Relaxed structures: MgTaRu2

In MgTaRu2, every Ru atom was replaced by Co or Cu. Each began in the structure of MgTaRu2, and the atoms and the lattice relaxed within its symmetry.

MgTaRu2 (P4/mmm), relaxed in LDA (VASP):
{"group": "P4/mmm", "cell": {"a": 3.096, "c": 6.176}, "sites": [["Mg", "1a", 0, 0, 0], ["Ru", "2h", 0.5, 0.5, 0.2583], ["Ta", "1b", 0, 0, 0.5]]}

MgTaCo2 (P4/mmm), spin-polarized, relaxed in PBEsol (our DFT code):
{"group": "P4/mmm", "cell": {"a": 3.018, "c": 6.08}, "sites": [["Co", "2h", 0.5, 0.5, 0.2749], ["Mg", "1a", 0, 0, 0], ["Ta", "1b", 0, 0, 0.5]]}

MgTaCo2 (P4/mmm), spin-polarized, relaxed in HSE06 (our DFT code) (doubtful):
{"group": "P4/mmm", "cell": {"a": 3.078, "c": 6.362}, "sites": [["Co", "2h", 0.5, 0.5, 0.275], ["Mg", "1a", 0, 0, 0], ["Ta", "1b", 0, 0, 0.5]]}

MgTaCu2 (P4/mmm), relaxed in r2SCAN (our DFT code):
{"group": "P4/mmm", "cell": {"a": 2.874, "c": 7.201}, "sites": [["Cu", "2h", 0.5, 0.5, 0.2492], ["Mg", "1a", 0, 0, 0], ["Ta", "1b", 0, 0, 0.5]]}

MgTaCu2 (P4/mmm), relaxed in LDA (VASP):
{"group": "P4/mmm", "cell": {"a": 2.832, "c": 7.105}, "sites": [["Cu", "2h", 0.5, 0.5, 0.2482], ["Mg", "1a", 0, 0, 0], ["Ta", "1b", 0, 0, 0.5]]}

MgTaCu2 (P4/mmm), relaxed in HSE06 (our DFT code):
{"group": "P4/mmm", "cell": {"a": 2.895, "c": 7.216}, "sites": [["Cu", "2h", 0.5, 0.5, 0.2483], ["Mg", "1a", 0, 0, 0], ["Ta", "1b", 0, 0, 0.5]]}

MgTaCu2 (P4/mmm), held on the lattice of MgTaRu2, relaxed in r2SCAN (our DFT code):
{"group": "P4/mmm", "cell": {"a": 3.128, "c": 6.255}, "sites": [["Cu", "2h", 0.5, 0.5, 0.2606], ["Mg", "1a", 0, 0, 0], ["Ta", "1b", 0, 0, 0.5]]}

MgTaCu2 (P4/mmm), held on the lattice of MgTaRu2, relaxed in PBEsol (our DFT code):
{"group": "P4/mmm", "cell": {"a": 3.114, "c": 6.233}, "sites": [["Cu", "2h", 0.5, 0.5, 0.2603], ["Mg", "1a", 0, 0, 0], ["Ta", "1b", 0, 0, 0.5]]}

MgTaCu2 (P4/mmm), held on the lattice of MgTaRu2, relaxed in HSE06 (our DFT code):
{"group": "P4/mmm", "cell": {"a": 3.118, "c": 6.256}, "sites": [["Cu", "2h", 0.5, 0.5, 0.2568], ["Mg", "1a", 0, 0, 0], ["Ta", "1b", 0, 0, 0.5]]}
